Relaxed structures: MgMn2Te3

In MgMn2Te3, one Mn atom in 12 (next to 1 Mg, 1 Mn and 6 Te) was replaced by Cu or Bi. All runs used one cell of 36 atoms, in which the atoms and the lattice relaxed.

Cu substituting for Mn (next to 1 Mg, 1 Mn and 6 Te) in MgMn2Te3 (P-3m1), 1 in 12, spin-polarized, relaxed in PBE (Quantum ESPRESSO):
{"group": "P31m", "cell": {"a": 7.203, "c": 19.834}, "sites": [["Cu", "1a", 0, 0, 0.1474], ["Mg", "1a", 0, 0, 0.3243], ["Mg", "1a", 0, 0, 0.6709], ["Mg", "2b", "1/3", "2/3", 0.3267], ["Mg", "2b", "1/3", "2/3", 0.6708], ["Mn", "1a", 0, 0, 0.004], ["Mn", "1a", 0, 0, 0.4989], ["Mn", "1a", 0, 0, 0.8425], ["Mn", "2b", "1/3", "2/3", 0.0023], ["Mn", "2b", "1/3", "2/3", 0.1614], ["Mn", "2b", "1/3", "2/3", 0.4987], ["Mn", "2b", "1/3", "2/3", 0.842], ["Te", "3c", 0, 0.3321, 0.4174], ["Te", "3c", 0, 0.3335, 0.7592], ["Te", "3c", 0, 0.3368, 0.0812], ["Te", "3c", 0, 0.6667, 0.5828], ["Te", "3c", 0, 0.6679, 0.9218], ["Te", "3c", 0, 0.6685, 0.2404]]}

Bi substituting for Mn (next to 1 Mg, 1 Mn and 6 Te) in MgMn2Te3 (P-3m1), 1 in 12, spin-polarized, relaxed in PBE (Quantum ESPRESSO):
{"group": "P31m", "cell": {"a": 7.268, "c": 20.12}, "sites": [["Bi", "1a", 0, 0, 0.1608], ["Mg", "1a", 0, 0, 0.3367], ["Mg", "1a", 0, 0, 0.6699], ["Mg", "2b", "1/3", "2/3", 0.3395], ["Mg", "2b", "1/3", "2/3", 0.6698], ["Mn", "1a", 0, 0, 0.5042], ["Mn", "1a", 0, 0, 0.8366], ["Mn", "1a", 0, 0, 0.9923], ["Mn", "2b", "1/3", "2/3", 0.1593], ["Mn", "2b", "1/3", "2/3", 0.504], ["Mn", "2b", "1/3", "2/3", 0.8366], ["Mn", "2b", "1/3", "2/3", 0.991], ["Te", "3c", 0, 0.3312, 0.4215], ["Te", "3c", 0, 0.3333, 0.7562], ["Te", "3c", 0, 0.3514, 0.0737], ["Te", "3c", 0, 0.6473, 0.2484], ["Te", "3c", 0, 0.6664, 0.584], ["Te", "3c", 0, 0.6673, 0.916]]}
